Relaxed structures: MgWO4

A uniaxial stress strained MgWO4 along [100]. Positive strain is tensile. Indices refer to the conventional cell of the ordered crystal (P2/c). The atoms and the rest of the lattice relaxed, so that the only stress is the imposed one.

MgWO4 (P2/c), -0.75% uniaxial strain along [100], relaxed in PBEsol (VASP):
{"group": "P2/c", "cell": {"a": 4.654, "b": 5.698, "c": 4.941, "beta": 90.55}, "sites": [["Mg", "2f", 0.5, 0.3313, 0.25], ["O", "4g", 0.2174, 0.1071, 0.4343], ["O", "4g", 0.2588, 0.3772, 0.9001], ["W", "2e", 0, 0.1794, 0.75]]}

MgWO4 (P2/c), +0.75% uniaxial strain along [100], relaxed in PBEsol (VASP):
{"group": "P2/c", "cell": {"a": 4.724, "b": 5.667, "c": 4.924, "beta": 90.62}, "sites": [["Mg", "2f", 0.5, 0.3291, 0.25], ["O", "4g", 0.215, 0.1072, 0.4342], ["O", "4g", 0.2585, 0.3779, 0.8998], ["W", "2e", 0, 0.1811, 0.75]]}

MgWO4 (P2/c), +1.5% uniaxial strain along [100], relaxed in PBEsol (VASP):
{"group": "P2/c", "cell": {"a": 4.759, "b": 5.651, "c": 4.916, "beta": 90.65}, "sites": [["Mg", "2f", 0.5, 0.328, 0.25], ["O", "4g", 0.2137, 0.1073, 0.4342], ["O", "4g", 0.2582, 0.3782, 0.8997], ["W", "2e", 0, 0.182, 0.75]]}

MgWO4 (P2/c), +1.5% uniaxial strain along [100], other dimensions held, relaxed in PBEsol (VASP):
{"group": "P2/c", "cell": {"a": 4.759, "b": 5.682, "c": 4.933, "beta": 90.6}, "sites": [["Mg", "2f", 0.5, 0.3284, 0.25], ["O", "4g", 0.2134, 0.1074, 0.4343], ["O", "4g", 0.258, 0.3768, 0.899], ["W", "2e", 0, 0.1811, 0.75]]}
